Crystal record: Cr2Co5NiS8 (I-4m2)

This crystal was derived from MnNi3S4 (P-43m) by replacing Mn by Cr, then replacing 83.3% of the Ni by Co in an ordered pattern.

Method
The geometry is from r2SCAN (VASP, 450 eV cutoff) under symmetry constraints. Values from PBEsol (VASP) and the machine-learned potential PET-OMat-S follow a separate relaxation.

Computing times, on virtual CPUs of a shared Intel Xeon server
Method | k-points | One run
r2SCAN (VASP) | 6×6×6 | not given
r2SCAN (GPAW) | 6×6×6 | 8.4 min on 8 CPUs
PBEsol (VASP) | 6×6×6 | not given
OFR2 (VASP) | 6×6×6 | not given
PET-OMat-S | n/a | under 1 s on 1 CPU
PBEsol+DMFT (w2dynamics) | 6×6×6 | not given
One run is the wall time to compute the 16-atom cell from scratch, at fixed geometry with those k-points, plus any analysis of its bands, orbitals and charges, which differs between methods. DMFT's k-points and times are for primitive cells, which can have fewer atoms, and one run covers its bands and all the iterations of its loop.

The properties listed below are for a state with no moment on Co, Cr or Ni. The formation energy's elemental references include the S8 molecule. The density of states is a broadened average over interpolated bands, and can be 20% or more from the value at the Fermi level itself.

Structure
The crystal is tetragonal (I-4m2). Its primitive cell in POSCAR format:
Cr2Co5NiS8
1.0
5.0887 0 5.0887
0 5.1075 5.0887
-5.0887 0 5.0887
S Cr Co Ni
8 2 5 1
Direct
0.1291 0.2557 0.8721
0.6226 0.2609 0.3696
0.1304 0.7391 0.8774
0.6279 0.7443 0.3709
0.1304 0.7391 0.3834
0.6279 0.7443 0.8848
0.6152 0.2557 0.8721
0.1166 0.2609 0.3696
0.2495 0.501 0.7495
0.7505 0.499 0.2505
0.9999 0.5 0.9999
0.5001 0.5 0.5001
0.5 0 0
0.9999 0.5 0.5001
0.5001 0.5 0.9999
0 0 0.5

Properties
Method | Formation energy (eV/atom) | Volume per atom (Å³) | Bulk modulus (GPa) | Density of states within 0.4 eV of E_F (states/eV per atom)
r2SCAN | −0.463 | 16.53 | n/a | 0.91
PBEsol | −0.553 | 16.11 | n/a | 0.93
PET-OMat-S | −0.517 | 17.10 | 55 | n/a

It has no band gap in r2SCAN. Dynamical mean-field theory (PBEsol+DMFT in w2dynamics; U = 7.3 eV and J = 0.88 eV on Co d; U = 4.5 eV and J = 0.7 eV on Cr d; U = 8.5 eV and J = 0.93 eV on Ni d; a static U of 3 eV on S p) describes the paramagnet at 600 K. Such results depend on U and J, and some true Mott insulators stay metals. The paramagnet is a Fermi liquid. It has a mass enhancement of 1.6 and no large unscreened d moment.

Stability
At 0 K, PET-OMat-S finds no imaginary vibration at the zone centre. Its r2SCAN energy of mixing from CrNi3S4 and CrCo3S4 in the P-43m structure is +4 meV/atom.